Relaxed structures: GaAlO3

In GaAlO3, every Al atom was replaced by Sc or In. Each began in the structure of GaAlO3, and the atoms and the lattice relaxed within its symmetry.

GaInO3 (C2/m), unstable to distortion according to a learned potential, relaxed in PBEsol (Quantum ESPRESSO):
{"group": "C2/m", "cell": {"a": 11.215, "b": 3.143, "c": 6.731, "beta": 104.29}, "sites": [["Ga", "4i", 0.1571, 0.5, 0.3491], ["In", "4i", 0.1284, 0, 0.8343], ["O", "4i", 0.0065, 0.5, 0.7893], ["O", "4i", 0.16, 0, 0.5282], ["O", "4i", 0.2117, 0, 0.1556]]}

GaScO3 (C2/m), held on the lattice of GaAlO3, relaxed in PBEsol (Quantum ESPRESSO):
{"group": "C2/m", "cell": {"a": 12.115, "b": 3.0, "c": 5.718, "beta": 103.47}, "sites": [["Ga", "4i", 0.1647, 0.5, 0.3186], ["O", "4i", 0.0028, 0.5, 0.2327], ["O", "4i", 0.1668, 0, 0.5377], ["O", "4i", 0.1978, 0, 0.1298], ["Sc", "4i", 0.0998, 0, 0.8107]]}
